Relaxed structures from a DFT study of W on Zr's site in ZrO2 (P42/nmc)

They can include metastable forms and reference structures, such as a clean host or a free molecule. Learned potentials proposed many of the starting structures, and made any amorphous part.

A periodic cell (O40WZr19, charge +2), relaxed in r2SCAN:
60
Lattice="3.6008 7.2017 -5.2272 3.6008 7.2017 5.2272 7.2017 -3.6008 -5.2272" pbc="T T T"
O 9.961 2.838 -8.091
O 8.057 4.457 -7.587
Zr 6.277 4.478 -6.537
Zr 9.854 4.469 -6.523
O 6.225 2.703 -5.458
O 9.969 2.691 -5.458
O 6.279 6.271 -5.526
O 13.451 9.941 -5.477
O 9.934 6.257 -5.421
O 8.057 0.934 -5.019
O 4.383 4.475 -5.022
O 8.147 4.463 -5.018
O 11.775 8.064 -4.966
O 8.079 8.087 -4.853
Zr 4.516 6.234 -3.964
Zr 8.091 9.97 -3.964
Zr 8.134 -0.83 -3.94
Zr 4.513 2.719 -3.884
Zr 8.107 2.699 -3.886
Zr 8.079 6.23 -3.942
Zr 11.708 9.905 -3.935
Zr 11.642 6.314 -3.847
O 6.303 6.055 -2.964
O 6.308 10.149 -2.96
O 2.689 2.63 -2.911
O 9.905 2.595 -2.863
O 6.304 2.801 -2.862
O 9.852 9.769 -2.863
O 6.376 -1.074 -2.816
O 9.838 6.474 -2.816
O 8.023 0.932 -2.376
O 4.455 4.469 -2.396
O 8.188 4.47 -2.375
O 11.758 8.151 -2.364
O 8.154 11.734 -2.394
O 4.577 0.864 -2.273
O 4.792 8.1 -2.16
O 7.823 8.108 -2.151
Zr 6.321 4.456 -1.385
Zr 6.289 11.751 -1.385
Zr 2.704 0.901 -1.324
Zr 2.736 4.521 -1.309
Zr 9.97 8.136 -1.307
Zr 6.329 0.861 -1.205
Zr 9.881 4.55 -1.206
W 6.306 8.103 -1.105
O 6.277 6.389 -0.375
O 6.3 9.815 -0.37
O 2.724 2.73 -0.297
O 6.353 2.668 -0.248
O 9.86 6.355 -0.192
O 4.611 4.526 0.204
O 8.024 4.545 0.261
O 0.918 0.917 0.369
O 4.619 8.112 0.36
O 7.939 8.091 0.376
Zr 4.496 6.282 1.339
Zr 8.172 6.288 1.39
O 6.314 6.369 2.315
O 4.432 8.137 2.951

A periodic cell (O40WZr19, atomic moments summing to 1.9 μB), relaxed in r2SCAN:
60
Lattice="3.6008 7.2017 -5.2272 3.6008 7.2017 5.2272 7.2017 -3.6008 -5.2272" pbc="T T T"
O 9.915 2.74 -8.115
O 8.091 4.483 -7.573
Zr 6.31 4.497 -6.54
Zr 9.924 4.499 -6.546
O 6.297 2.71 -5.499
O 9.913 2.689 -5.499
O 6.294 6.291 -5.489
O 9.913 6.306 -5.506
O 13.488 9.914 -5.499
O 8.086 0.898 -4.959
O 4.451 4.496 -4.951
O 8.118 4.5 -4.958
O 8.092 8.098 -4.959
O 11.746 8.088 -4.958
Zr 8.111 -0.9 -3.918
Zr 4.504 2.693 -3.929
Zr 8.103 2.698 -3.92
Zr 4.513 6.301 -3.912
Zr 8.097 6.297 -3.917
Zr 11.705 6.289 -3.931
Zr 8.092 9.898 -3.912
Zr 11.705 9.9 -3.923
O 6.309 -0.954 -2.894
O 2.704 2.687 -2.887
O 6.301 2.717 -2.886
O 9.906 2.682 -2.886
O 6.306 6.286 -2.851
O 9.899 6.35 -2.894
O 6.3 9.914 -2.852
O 9.893 9.859 -2.887
O 4.515 0.888 -2.356
O 8.093 0.895 -2.345
O 4.495 4.508 -2.338
O 8.116 4.505 -2.346
O 4.566 8.097 -2.335
O 8.042 8.105 -2.335
O 11.718 8.118 -2.346
O 8.113 11.695 -2.339
Zr 2.705 0.9 -1.31
Zr 6.307 0.903 -1.304
Zr 2.697 4.503 -1.314
Zr 6.305 4.517 -1.301
Zr 9.902 4.495 -1.304
W 6.304 8.1 -1.305
Zr 9.886 8.102 -1.318
Zr 6.304 11.684 -1.3
O 2.713 2.709 -0.263
O 6.323 2.685 -0.271
O 9.898 6.293 -0.279
O 6.307 6.36 -0.282
O 6.304 9.84 -0.282
O 4.495 8.098 0.233
O 8.112 8.102 0.233
O 0.912 0.9 0.269
O 4.554 4.503 0.277
O 8.061 4.511 0.27
Zr 4.502 6.304 1.299
Zr 8.104 6.309 1.296
O 6.302 6.312 2.341
O 4.494 8.112 2.872

A periodic cell (O40WZr19, charge -2), relaxed in r2SCAN:
60
Lattice="3.6008 7.2017 -5.2272 3.6008 7.2017 5.2272 7.2017 -3.6008 -5.2272" pbc="T T T"
O 9.979 2.962 -8.177
O 8.082 4.51 -7.548
Zr 10.122 4.529 -6.59
Zr 6.315 4.437 -6.508
O 6.348 2.647 -5.497
O 10.011 2.723 -5.546
O 6.347 6.251 -5.505
O 9.856 6.315 -5.544
O 13.488 9.881 -5.489
O 4.472 4.42 -5.013
O 8.184 0.914 -4.907
O 8.083 4.447 -4.928
O 8.105 8.102 -4.914
O 11.544 8.186 -4.885
Zr 4.253 2.462 -4.156
Zr 8.07 6.242 -3.978
Zr 8.139 -0.981 -3.9
Zr 7.931 2.674 -3.867
Zr 4.558 6.158 -3.933
Zr 11.679 6.374 -3.907
Zr 8.093 9.912 -3.888
Zr 11.747 9.969 -3.883
O 6.323 -1.024 -2.957
O 9.848 2.643 -2.901
O 6.153 2.736 -2.873
O 6.327 6.085 -2.944
O 9.843 6.431 -2.915
O 9.899 9.882 -2.868
O 6.323 10.226 -2.95
O 2.63 2.68 -2.795
O 4.448 0.806 -2.353
O 7.995 0.979 -2.29
O 8.106 4.448 -2.322
O 4.398 4.649 -2.303
O 11.785 8.214 -2.337
O 8.137 11.745 -2.339
O 7.984 8.183 -2.248
O 4.779 8.302 -2.174
Zr 6.213 4.537 -1.369
Zr 6.297 11.742 -1.404
Zr 2.628 0.873 -1.303
Zr 6.239 0.977 -1.259
Zr 9.861 4.455 -1.279
Zr 9.933 8.049 -1.338
Zr 2.689 4.465 -1.203
W 6.57 8.204 -0.84
O 10.316 6.218 -0.43
O 6.254 2.77 -0.263
O 6.002 10.035 -0.252
O 2.733 2.656 -0.239
O 6.311 6.322 -0.215
O 8.489 7.8 0.222
O 4.507 4.505 0.281
O 8.176 4.547 0.265
O 4.448 8.138 0.339
O 1.042 0.794 0.352
Zr 4.423 6.313 1.303
Zr 7.986 6.244 1.446
O 6.216 6.283 2.405
O 4.439 8.054 2.904

A periodic cell (O40WZr19, charge -2, atomic moments summing to 1.8 μB), relaxed in r2SCAN:
60
Lattice="3.6008 7.2017 -5.2272 3.6008 7.2017 5.2272 7.2017 -3.6008 -5.2272" pbc="T T T"
O 9.992 2.906 -8.164
O 8.15 4.534 -7.54
Zr 10.128 4.513 -6.585
Zr 6.382 4.418 -6.515
O 10.032 2.731 -5.557
O 6.427 2.627 -5.527
O 6.335 6.267 -5.546
O 9.884 6.252 -5.491
O 13.47 9.828 -5.488
O 4.555 4.416 -5.09
O 8.247 0.876 -4.87
O 8.061 4.452 -4.912
O 8.15 8.063 -4.898
O 11.35 8.187 -4.79
Zr 4.249 2.6 -4.009
Zr 4.533 6.152 -3.994
Zr 8.163 -0.988 -3.879
Zr 7.967 2.654 -3.862
Zr 8.053 6.236 -3.943
Zr 11.63 6.376 -3.891
Zr 8.121 9.879 -3.921
Zr 11.748 9.939 -3.868
O 6.276 6.048 -2.995
O 6.35 10.271 -3.011
O 6.346 -0.923 -2.885
O 6.167 2.705 -2.916
O 9.897 2.659 -2.933
O 9.818 6.361 -2.855
O 9.912 9.912 -2.867
O 2.58 2.668 -2.765
O 4.356 4.509 -2.421
O 8.226 11.788 -2.419
O 4.458 0.855 -2.326
O 8.094 4.405 -2.299
O 11.737 8.176 -2.291
O 8.038 1.032 -2.238
O 7.97 8.207 -2.24
O 4.774 8.353 -2.177
Zr 6.399 11.74 -1.481
Zr 2.637 0.855 -1.351
Zr 6.176 4.513 -1.41
Zr 9.855 4.454 -1.253
Zr 9.833 8.051 -1.348
Zr 6.267 0.93 -1.24
Zr 2.666 4.437 -1.192
W 6.471 8.269 -0.706
O 6.208 2.774 -0.293
O 6.363 6.241 -0.317
O 10.095 6.254 -0.307
O 2.736 2.606 -0.246
O 5.972 10.222 -0.207
O 4.47 4.489 0.216
O 0.939 0.809 0.329
O 8.206 4.497 0.306
O 8.358 7.978 0.27
O 4.557 8.131 0.331
Zr 4.48 6.272 1.274
Zr 8.106 6.242 1.376
O 6.308 6.335 2.306
O 4.428 8.051 2.911

A periodic cell (O40WZr19, charge -4), relaxed in r2SCAN:
60
Lattice="3.6008 7.2017 -5.2272 3.6008 7.2017 5.2272 7.2017 -3.6008 -5.2272" pbc="T T T"
O 9.871 2.598 -8.177
O 8.122 4.413 -7.563
Zr 9.952 4.514 -6.67
Zr 6.337 4.554 -6.43
O 6.666 2.703 -5.648
O 9.866 2.787 -5.577
O 10.003 6.258 -5.554
O 13.633 9.825 -5.561
O 6.374 6.413 -5.433
O 8.254 0.858 -4.882
O 4.739 4.466 -4.95
O 8.079 4.603 -4.904
O 11.593 8.144 -4.931
O 8.287 8.104 -4.765
Zr 8.031 -1.021 -3.96
Zr 8.078 2.72 -3.959
Zr 11.689 6.294 -3.985
Zr 4.467 6.295 -3.942
Zr 11.615 9.918 -3.884
Zr 7.964 9.954 -3.884
Zr 4.279 2.704 -3.846
Zr 8.002 6.326 -3.802
O 9.943 2.722 -2.965
O 6.247 2.796 -2.985
O 6.29 -0.769 -2.873
O 6.213 6.065 -2.914
O 9.885 6.303 -2.906
O 9.794 9.842 -2.921
O 6.187 10.114 -2.923
O 2.523 2.821 -2.708
O 4.399 8.079 -2.595
O 8.128 11.677 -2.35
O 8.037 1.14 -2.286
O 4.362 4.445 -2.348
O 8.1 4.464 -2.315
O 11.635 8.181 -2.323
O 4.451 1.029 -2.214
O 7.926 7.99 -2.083
Zr 6.181 4.412 -1.47
Zr 2.599 0.896 -1.389
Zr 6.278 11.727 -1.446
Zr 6.29 0.893 -1.253
Zr 9.88 4.458 -1.315
Zr 9.825 8.118 -1.346
Zr 2.586 4.492 -1.237
O 6.316 2.763 -0.287
O 10.041 6.29 -0.341
W 6.594 8.032 -0.318
O 2.719 2.581 -0.225
O 6.28 5.963 -0.187
O 6.293 10.133 -0.19
O 0.877 0.851 0.116
O 4.603 8.101 0.136
O 4.322 4.464 0.255
O 8.378 4.456 0.308
O 8.606 8.23 0.435
Zr 8 6.37 1.227
Zr 4.653 6.306 1.268
O 6.324 6.164 2.528
O 4.488 8.072 2.737

A periodic cell (O40WZr19, charge -4, atomic moments summing to 1.8 μB), relaxed in r2SCAN:
60
Lattice="3.6008 7.2017 -5.2272 3.6008 7.2017 5.2272 7.2017 -3.6008 -5.2272" pbc="T T T"
O 9.882 2.606 -8.171
O 8.106 4.449 -7.56
Zr 9.984 4.498 -6.691
Zr 6.342 4.56 -6.416
O 6.652 2.704 -5.645
O 9.8 2.772 -5.574
O 9.993 6.25 -5.555
O 13.623 9.828 -5.555
O 6.383 6.429 -5.435
O 8.246 0.849 -4.878
O 4.73 4.458 -4.938
O 8.053 4.604 -4.879
O 11.607 8.118 -4.921
O 8.32 8.12 -4.769
Zr 8.047 -1.034 -3.992
Zr 8.067 2.713 -3.963
Zr 11.705 6.212 -4.022
Zr 4.478 6.302 -3.959
Zr 11.621 9.901 -3.881
Zr 7.967 9.953 -3.871
Zr 4.301 2.687 -3.826
Zr 8.01 6.343 -3.807
O 9.934 2.702 -2.962
O 6.243 2.8 -2.962
O 6.319 -0.773 -2.869
O 6.214 6.067 -2.909
O 9.884 6.313 -2.908
O 9.803 9.851 -2.921
O 6.184 10.134 -2.927
O 2.524 2.81 -2.699
O 4.393 8.073 -2.667
O 8.039 1.154 -2.272
O 4.365 4.436 -2.329
O 8.093 4.469 -2.297
O 11.64 8.203 -2.311
O 8.124 11.677 -2.332
O 4.462 0.995 -2.219
O 7.917 8.042 -2.116
Zr 6.18 4.437 -1.453
Zr 2.582 0.904 -1.436
Zr 9.819 8.119 -1.362
Zr 6.271 11.724 -1.431
Zr 9.864 4.466 -1.307
Zr 6.302 0.896 -1.231
Zr 2.576 4.492 -1.236
O 6.352 2.779 -0.283
O 10.05 6.282 -0.349
W 6.58 8.061 -0.26
O 2.741 2.58 -0.224
O 6.341 6.02 -0.152
O 6.293 10.104 -0.176
O 4.488 8.026 -0.004
O 0.892 0.845 0.064
O 4.359 4.493 0.263
O 8.397 4.469 0.34
O 8.641 8.189 0.424
Zr 4.606 6.317 1.283
Zr 8.031 6.353 1.303
O 6.292 6.192 2.53
O 4.446 8.073 2.7

A periodic cell (O40WZr19, charge -3, atomic moments summing to 0.9 μB), relaxed in r2SCAN:
60
Lattice="3.6008 7.2017 -5.2272 3.6008 7.2017 5.2272 7.2017 -3.6008 -5.2272" pbc="T T T"
O 9.868 2.622 -8.146
O 8.105 4.446 -7.578
Zr 9.946 4.501 -6.672
Zr 6.321 4.567 -6.463
O 6.682 2.73 -5.669
O 10.079 6.241 -5.557
O 9.969 2.773 -5.544
O 13.589 9.842 -5.53
O 6.386 6.399 -5.447
O 8.258 0.873 -4.909
O 4.741 4.477 -4.926
O 8.131 4.592 -4.92
O 11.639 8.138 -4.944
O 8.303 8.08 -4.8
Zr 8.036 2.714 -3.961
Zr 8.028 -0.995 -3.932
Zr 4.467 6.307 -3.926
Zr 11.629 6.341 -3.943
Zr 7.971 9.897 -3.859
Zr 11.636 9.942 -3.912
Zr 4.306 2.695 -3.849
Zr 7.98 6.302 -3.831
O 6.25 2.783 -2.967
O 6.266 -0.796 -2.884
O 9.887 2.667 -2.936
O 6.215 6.077 -2.901
O 9.851 6.35 -2.91
O 9.829 9.843 -2.939
O 6.195 10.124 -2.922
O 2.533 2.731 -2.742
O 4.415 8.09 -2.557
O 11.669 8.123 -2.354
O 4.435 0.975 -2.256
O 8.017 1.062 -2.311
O 4.375 4.412 -2.319
O 8.096 4.477 -2.325
O 8.111 11.682 -2.32
O 7.944 8.103 -2.141
Zr 2.564 0.897 -1.392
Zr 6.201 4.439 -1.419
Zr 9.853 8.13 -1.367
Zr 6.24 11.707 -1.407
Zr 6.269 0.877 -1.27
Zr 9.855 4.475 -1.279
Zr 2.608 4.473 -1.233
W 6.652 8.045 -0.432
O 6.346 2.744 -0.309
O 10.062 6.294 -0.348
O 2.74 2.584 -0.232
O 6.212 6.051 -0.175
O 6.335 10.092 -0.178
O 0.889 0.851 0.148
O 4.709 8.087 0.234
O 4.364 4.443 0.296
O 8.305 4.499 0.289
O 8.651 8.246 0.384
Zr 7.983 6.41 1.235
Zr 4.494 6.26 1.304
O 6.25 6.241 2.471
O 4.416 8.068 2.773

A periodic cell (O40WZr19, charge -1, atomic moments summing to 1.1 μB), relaxed in r2SCAN:
60
Lattice="3.6008 7.2017 -5.2272 3.6008 7.2017 5.2272 7.2017 -3.6008 -5.2272" pbc="T T T"
O 9.909 2.735 -8.117
O 8.089 4.494 -7.571
Zr 9.921 4.502 -6.557
Zr 6.306 4.503 -6.535
O 6.298 2.71 -5.501
O 9.913 2.696 -5.503
O 6.298 6.299 -5.481
O 9.911 6.306 -5.511
O 13.491 9.914 -5.502
O 8.095 0.902 -4.954
O 8.112 4.503 -4.953
O 8.097 8.1 -4.961
O 11.733 8.091 -4.955
O 4.469 4.504 -4.944
Zr 8.112 -0.899 -3.913
Zr 4.502 2.693 -3.934
Zr 8.101 2.703 -3.919
Zr 4.516 6.313 -3.902
Zr 8.096 6.302 -3.91
Zr 11.713 6.285 -3.936
Zr 8.087 9.894 -3.903
Zr 11.702 9.902 -3.923
O 6.304 -0.933 -2.9
O 2.705 2.696 -2.878
O 6.301 2.718 -2.889
O 9.906 2.699 -2.892
O 9.905 6.334 -2.9
O 9.893 9.873 -2.888
O 6.306 6.304 -2.84
O 6.297 9.903 -2.838
O 4.51 0.897 -2.359
O 8.097 0.901 -2.342
O 4.495 4.515 -2.331
O 8.11 4.511 -2.342
O 4.547 8.099 -2.346
O 8.058 8.105 -2.343
O 11.716 8.117 -2.344
O 8.107 11.698 -2.332
Zr 2.705 0.904 -1.309
Zr 6.308 0.904 -1.305
Zr 2.696 4.506 -1.31
Zr 6.301 4.52 -1.29
Zr 9.902 4.498 -1.308
W 6.301 8.102 -1.31
Zr 9.882 8.106 -1.324
Zr 6.303 11.682 -1.289
O 2.71 2.709 -0.254
O 6.32 2.688 -0.271
O 6.31 6.348 -0.271
O 9.9 6.298 -0.284
O 6.31 9.856 -0.269
O 4.506 8.1 0.221
O 8.11 8.106 0.228
O 0.907 0.904 0.263
O 4.542 4.502 0.285
O 8.075 4.51 0.272
Zr 4.505 6.311 1.294
Zr 8.095 6.314 1.288
O 6.3 6.31 2.348
O 4.5 8.112 2.865

A periodic cell (O40WZr19, charge +1, atomic moments summing to 1 μB), relaxed in r2SCAN:
60
Lattice="3.6008 7.2017 -5.2272 3.6008 7.2017 5.2272 7.2017 -3.6008 -5.2272" pbc="T T T"
O 9.933 2.799 -8.095
O 8.085 4.486 -7.575
Zr 6.315 4.489 -6.535
Zr 9.932 4.479 -6.52
O 6.258 2.721 -5.466
O 9.934 2.681 -5.469
O 6.287 6.287 -5.531
O 13.449 9.941 -5.48
O 9.917 6.286 -5.445
O 8.059 0.918 -4.979
O 4.393 4.49 -4.985
O 8.133 4.483 -4.98
O 11.774 8.069 -4.952
O 8.084 8.095 -4.908
Zr 8.138 -0.862 -3.934
Zr 4.509 2.719 -3.9
Zr 8.102 2.701 -3.896
Zr 4.508 6.274 -3.938
Zr 8.068 6.263 -3.933
Zr 11.633 6.311 -3.866
Zr 8.093 9.927 -3.935
Zr 11.703 9.905 -3.925
O 6.294 6.072 -2.956
O 2.682 2.62 -2.927
O 9.907 2.613 -2.869
O 6.294 2.786 -2.866
O 9.869 9.808 -2.864
O 6.307 10.126 -2.949
O 6.366 -1.027 -2.833
O 9.839 6.425 -2.832
O 4.443 4.455 -2.361
O 8.158 11.749 -2.36
O 4.562 0.878 -2.316
O 8.042 0.939 -2.349
O 8.162 4.463 -2.35
O 11.719 8.122 -2.345
O 4.696 8.073 -2.23
O 7.905 8.13 -2.228
Zr 6.302 4.459 -1.365
Zr 6.301 11.749 -1.366
Zr 2.701 0.901 -1.344
Zr 2.69 4.511 -1.305
Zr 9.874 8.125 -1.293
Zr 6.317 0.876 -1.237
Zr 9.889 4.532 -1.242
W 6.3 8.105 -1.129
O 6.26 6.385 -0.371
O 6.314 9.823 -0.363
O 2.706 2.715 -0.3
O 6.347 2.667 -0.25
O 9.877 6.319 -0.216
O 4.593 4.51 0.241
O 0.908 0.908 0.318
O 8.013 4.54 0.274
O 4.513 8.113 0.292
O 8.071 8.093 0.294
Zr 4.495 6.281 1.325
Zr 8.177 6.295 1.366
O 6.319 6.38 2.296
O 4.441 8.122 2.91

A periodic cell (O40WZr19, charge +2), relaxed in r2SCAN:
60
Lattice="3.6008 7.2017 -5.2272 3.6008 7.2017 5.2272 7.2017 -3.6008 -5.2272" pbc="T T T"
O 9.953 2.819 -8.139
O 8.069 4.465 -7.635
Zr 6.281 4.48 -6.638
Zr 9.858 4.489 -6.518
O 6.289 6.234 -5.564
O 9.908 2.651 -5.507
O 6.337 2.773 -5.506
O 9.898 6.325 -5.476
O 13.474 9.937 -5.525
O 4.348 4.434 -5.072
O 8.025 0.908 -5.048
O 8.204 4.503 -5.027
O 11.851 8.034 -5.029
O 8.035 8.116 -4.931
Zr 8.1 -0.88 -4.002
Zr 8.091 2.691 -3.981
Zr 4.482 6.221 -4.045
Zr 8.075 6.283 -3.985
Zr 11.706 9.886 -3.964
Zr 8.101 9.983 -4.018
Zr 4.538 2.672 -3.941
Zr 11.618 6.294 -3.914
O 2.696 2.651 -3.011
O 6.306 10.026 -3
O 6.338 -1.012 -2.862
O 9.878 2.654 -2.886
O 6.314 2.787 -2.876
O 6.264 6.374 -2.944
O 9.843 6.468 -2.871
O 9.856 9.806 -2.909
O 4.508 4.521 -2.455
O 8.053 0.91 -2.432
O 8.114 4.56 -2.427
O 11.743 8.158 -2.419
O 8.116 11.736 -2.45
O 4.54 0.894 -2.33
O 4.649 8.187 -2.297
O 7.913 8.142 -2.238
Zr 6.321 4.439 -1.375
Zr 2.722 4.53 -1.418
W 6.257 8.068 -1.421
Zr 6.278 11.713 -1.411
Zr 2.688 0.898 -1.345
Zr 6.321 0.866 -1.322
Zr 9.865 4.508 -1.323
Zr 9.926 8.117 -1.281
O 6.368 9.648 -0.481
O 2.744 2.764 -0.374
O 6.361 6.535 -0.433
O 6.36 2.651 -0.293
O 9.945 6.253 -0.271
O 7.991 4.54 0.207
O 4.683 4.571 0.166
O 4.435 8.103 0.227
O 0.991 0.888 0.263
O 8.349 8.09 0.321
Zr 4.456 6.326 1.298
Zr 8.171 6.3 1.311
O 6.306 6.376 2.238
O 4.44 8.134 2.85

A periodic cell (O40WZr19, charge +2), relaxed in r2SCAN:
60
Lattice="3.6008 7.2017 -5.2272 3.6008 7.2017 5.2272 7.2017 -3.6008 -5.2272" pbc="T T T"
O 9.957 2.817 -8.094
O 8.063 4.448 -7.595
Zr 6.285 4.476 -6.587
Zr 9.869 4.482 -6.479
O 9.903 2.647 -5.46
O 6.309 2.754 -5.458
O 6.281 6.24 -5.533
O 13.459 9.939 -5.476
O 9.887 6.325 -5.439
O 8.017 0.908 -5
O 4.344 4.438 -5.024
O 8.193 4.49 -4.998
O 11.824 8.047 -4.979
O 8.031 8.111 -4.897
Zr 8.12 -0.869 -3.952
Zr 4.5 6.214 -3.982
Zr 8.084 6.267 -3.952
Zr 8.102 9.986 -3.979
Zr 4.536 2.68 -3.892
Zr 8.101 2.698 -3.922
Zr 11.619 6.301 -3.865
Zr 11.704 9.899 -3.921
O 2.692 2.624 -2.949
O 6.29 6.195 -2.917
O 9.85 9.78 -2.865
O 6.313 10.013 -2.923
O 6.363 -1.063 -2.824
O 9.893 2.61 -2.844
O 6.312 2.785 -2.842
O 9.842 6.461 -2.822
O 8.049 0.9 -2.384
O 4.479 4.482 -2.407
O 8.156 4.498 -2.385
O 11.744 8.148 -2.37
O 8.128 11.721 -2.406
O 4.562 0.874 -2.31
O 4.709 8.109 -2.229
O 7.897 8.096 -2.222
Zr 2.719 4.524 -1.361
Zr 6.323 4.465 -1.368
Zr 6.282 11.734 -1.368
Zr 2.702 0.9 -1.309
Zr 6.327 0.883 -1.258
Zr 9.879 4.516 -1.258
W 6.301 8.1 -1.311
Zr 9.938 8.12 -1.249
O 6.305 6.507 -0.39
O 6.316 9.691 -0.394
O 2.73 2.76 -0.309
O 6.353 2.661 -0.247
O 9.927 6.273 -0.213
O 4.663 4.562 0.203
O 7.986 4.551 0.248
O 0.978 0.888 0.328
O 4.398 8.11 0.3
O 8.224 8.089 0.307
Zr 4.468 6.319 1.336
Zr 8.188 6.298 1.363
O 6.313 6.372 2.281
O 4.442 8.125 2.915

A periodic cell (O40WZr19, charge +1, atomic moments summing to 1 μB), relaxed in r2SCAN:
60
Lattice="3.6008 7.2017 -5.2272 3.6008 7.2017 5.2272 7.2017 -3.6008 -5.2272" pbc="T T T"
O 9.912 2.805 -8.114
O 8.073 4.506 -7.59
Zr 6.29 4.49 -6.57
Zr 9.905 4.489 -6.523
O 6.24 2.736 -5.485
O 9.915 2.68 -5.487
O 6.274 6.274 -5.52
O 9.881 6.311 -5.467
O 13.428 9.951 -5.496
O 8.024 0.929 -4.999
O 4.365 4.503 -4.989
O 8.129 4.485 -4.997
O 11.779 8.065 -4.975
O 8.037 8.106 -4.921
Zr 8.106 -0.857 -3.969
Zr 8.06 6.262 -3.968
Zr 4.484 2.708 -3.944
Zr 8.081 2.701 -3.901
Zr 4.508 6.282 -3.93
Zr 11.618 6.314 -3.881
Zr 8.07 9.929 -3.927
Zr 11.694 9.907 -3.946
O 6.261 10.103 -2.955
O 6.346 -1.001 -2.852
O 9.893 2.644 -2.879
O 2.676 2.659 -2.944
O 6.265 2.788 -2.881
O 6.31 6.235 -2.901
O 9.815 6.451 -2.857
O 9.874 9.842 -2.885
O 8.029 0.962 -2.369
O 4.459 4.522 -2.381
O 8.123 4.487 -2.376
O 11.709 8.135 -2.367
O 8.123 11.732 -2.373
O 4.529 0.878 -2.33
O 4.644 8.071 -2.254
O 7.924 8.253 -2.242
Zr 6.286 4.472 -1.35
Zr 6.281 11.737 -1.363
Zr 2.681 0.904 -1.332
Zr 6.296 0.892 -1.276
Zr 2.69 4.521 -1.339
Zr 9.867 4.521 -1.277
Zr 9.88 8.131 -1.299
W 6.285 8.093 -1.233
O 6.201 6.405 -0.369
O 6.344 9.798 -0.393
O 2.685 2.734 -0.32
O 6.331 2.669 -0.266
O 9.881 6.305 -0.244
O 4.579 4.512 0.234
O 0.919 0.907 0.299
O 7.983 4.553 0.253
O 4.464 8.133 0.274
O 8.087 8.077 0.275
Zr 4.479 6.298 1.293
Zr 8.152 6.302 1.355
O 6.29 6.372 2.3
O 4.432 8.153 2.894

A periodic cell (O40WZr19, charge +1, atomic moments summing to 1 μB), relaxed in r2SCAN:
60
Lattice="3.6008 7.2017 -5.2272 3.6008 7.2017 5.2272 7.2017 -3.6008 -5.2272" pbc="T T T"
O 9.935 2.782 -8.103
O 8.08 4.465 -7.585
Zr 6.298 4.484 -6.568
Zr 9.894 4.488 -6.503
O 6.305 2.734 -5.477
O 9.904 2.664 -5.477
O 6.288 6.265 -5.525
O 9.901 6.318 -5.468
O 13.469 9.928 -5.487
O 8.045 0.902 -4.982
O 4.395 4.468 -4.994
O 8.162 4.496 -4.981
O 11.792 8.066 -4.969
O 8.062 8.105 -4.916
Zr 8.116 -0.881 -3.939
Zr 4.519 2.689 -3.911
Zr 8.103 2.698 -3.92
Zr 4.508 6.254 -3.947
Zr 8.092 6.278 -3.939
Zr 11.653 6.297 -3.892
Zr 8.098 9.946 -3.947
Zr 11.705 9.9 -3.923
O 6.341 -1.013 -2.85
O 9.903 2.638 -2.864
O 2.696 2.657 -2.93
O 6.304 2.758 -2.865
O 6.304 6.221 -2.914
O 9.866 6.411 -2.85
O 9.873 9.817 -2.876
O 6.303 9.982 -2.915
O 8.068 0.906 -2.367
O 4.484 4.496 -2.376
O 8.141 4.494 -2.368
O 11.73 8.135 -2.358
O 8.124 11.706 -2.377
O 4.541 0.88 -2.32
O 4.636 8.088 -2.24
O 7.972 8.116 -2.239
Zr 2.704 0.9 -1.31
Zr 6.319 0.893 -1.277
Zr 2.709 4.515 -1.341
Zr 6.313 4.485 -1.343
Zr 9.889 4.506 -1.277
W 6.304 8.1 -1.303
Zr 9.916 8.112 -1.276
Zr 6.295 11.716 -1.343
O 6.292 6.428 -0.378
O 6.319 9.771 -0.379
O 2.721 2.735 -0.299
O 6.342 2.672 -0.259
O 9.91 6.282 -0.241
O 4.61 4.531 0.234
O 0.944 0.894 0.311
O 8.016 4.533 0.258
O 4.43 8.107 0.296
O 8.177 8.093 0.296
Zr 4.487 6.309 1.317
Zr 8.155 6.301 1.336
O 6.31 6.342 2.298
O 4.466 8.12 2.907

A periodic cell (O40WZr19, atomic moments summing to 1.9 μB), relaxed in r2SCAN:
60
Lattice="3.6008 7.2017 -5.2272 3.6008 7.2017 5.2272 7.2017 -3.6008 -5.2272" pbc="T T T"
O 9.901 2.725 -8.117
O 8.082 4.481 -7.573
Zr 6.29 4.493 -6.544
Zr 9.893 4.491 -6.535
O 6.332 2.718 -5.5
O 9.926 2.674 -5.503
O 6.31 6.275 -5.486
O 9.924 6.303 -5.501
O 13.507 9.893 -5.503
O 8.086 0.89 -4.955
O 8.152 4.497 -4.957
O 11.773 8.064 -4.953
O 4.47 4.481 -4.95
O 8.096 8.094 -4.941
Zr 8.085 -0.917 -3.927
Zr 4.497 2.67 -3.925
Zr 8.092 2.693 -3.922
Zr 4.496 6.284 -3.915
Zr 8.086 6.291 -3.909
Zr 11.695 6.267 -3.922
Zr 8.083 9.889 -3.896
Zr 11.691 9.878 -3.923
O 6.296 -0.942 -2.885
O 2.701 2.687 -2.877
O 6.3 2.71 -2.877
O 9.901 2.695 -2.893
O 9.892 6.337 -2.893
O 9.889 9.853 -2.884
O 6.291 6.315 -2.849
O 6.281 9.879 -2.847
O 4.523 8.092 -2.353
O 4.497 0.887 -2.329
O 8.096 0.889 -2.342
O 4.498 4.51 -2.335
O 8.1 4.507 -2.348
O 8.041 8.102 -2.317
O 11.709 8.107 -2.342
O 8.093 11.677 -2.342
W 6.262 8.084 -1.356
Zr 2.687 0.892 -1.295
Zr 6.298 0.891 -1.31
Zr 2.687 4.492 -1.321
Zr 6.302 4.508 -1.286
Zr 9.895 4.471 -1.312
Zr 9.876 8.091 -1.293
Zr 6.296 11.65 -1.283
O 2.718 2.707 -0.253
O 6.344 2.671 -0.268
O 9.938 6.261 -0.282
O 6.355 6.359 -0.278
O 6.355 9.811 -0.272
O 4.508 8.088 0.224
O 0.933 0.88 0.264
O 4.575 4.495 0.28
O 8.084 4.492 0.27
O 8.23 8.086 0.291
Zr 4.49 6.302 1.293
Zr 8.086 6.294 1.298
O 6.288 6.299 2.344
O 4.493 8.111 2.865
